Computed properties of CsPF4 (C2)

CsPF4 was derived from CsAsF4 (C2) by replacing As by P.

How was it computed?
VASP relaxed the cell in r2SCAN, with PBE PAW potentials (F, P, Cs_sv), a 520 eV cutoff, Gaussian smearing of 0.02 eV. A copy was also relaxed with the hybrid HSE06 (VASP) and PBEsol (GPAW).

Computing times, on virtual CPUs of a shared Intel Xeon server
Method | k-points | One run
r2SCAN (VASP) | 6×6×4 | not given
r2SCAN (GPAW) | 6×6×4 | 3.1 min on 2 CPUs
PBEsol (GPAW) | 6×6×4 | 1.9 min on 2 CPUs
SCAN (VASP) | 6×6×4 | not given
SCAN+rVV10 (VASP) | 6×6×4 | not given
HSE06 (VASP) | 4×4×3 | not given
DD-r2SCANH (VASP) | 4×4×3 | not given
RPA@r2SCAN (VASP) | n/a | not given
One run is the wall time to compute the 6-atom cell from scratch, at fixed geometry with those k-points, plus any analysis of its bands, orbitals and charges, which differs between methods. One run of DD-r2SCANH (VASP) leaves out the run for its permittivity. Semilocal runs correct the energies, forces and stresses of HSE06 (VASP) for a coarse k-mesh, and a single run's time leaves them out. The RPA's time for a cell covers about twenty starts of its program, on the primitive cell and several k-meshes, which count as one run.

The formation energy's elemental references include orthorhombic P. The HSE06 k-mesh is coarse, which can put its gap about 0.05 eV off.

What does the calculation predict?
Property | Method and value
Band gap (eV) | r2SCAN gives 4.91, HSE06 gives 5.94, PBEsol gives 4.37
Formation energy (eV/atom) | r2SCAN gives −2.681, HSE06 gives −2.615, PBEsol gives −2.514
Volume per atom (Å³) | r2SCAN gives 20.63, HSE06 gives 21.77, PBEsol gives 20.82
Harmonic-mean electron mass (m_e) | r2SCAN gives 1.324, HSE06 gives 1.224, PBEsol gives 1.395

In r2SCAN the gap is indirect; the valence edge is mainly F p and P s; the conduction edge is mainly P p and F p. The hybrid DD-r2SCANH in the program VASP disagrees on the band gap, giving 8.82 eV. Local-orbital LDA in the program SIESTA disagrees on the volume per atom, giving 18.11 Å³.

What is known of its stability?
At 0 K, the machine-learned potential PET-MAD-S 1.6 finds no imaginary vibration in a supercell of 48 atoms. The RPA's numerical error is about 5 meV per atom in a crystal with a clear gap and 15 in one without, or at times three times that, so it doesn't resolve smaller differences. In RPA@r2SCAN (VASP), at the r2SCAN geometry, this crystal's formation energy from the elements is −2.594 eV/atom.

Where are the atoms?
The crystal is monoclinic (C2). Its primitive cell in fractional coordinates:
a, b, c = 5.019, 5.019, 6.297 Å; α, β, γ = 112.87°, 112.87°, 60.91°
F 0.5772 0.6279 0.8162
F 0.3721 0.4228 0.1838
F 0.4454 0.8393 0.502
F 0.1607 0.5546 0.498
P 0.5094 0.4906 0.5
Cs 0.9765 0.0235 0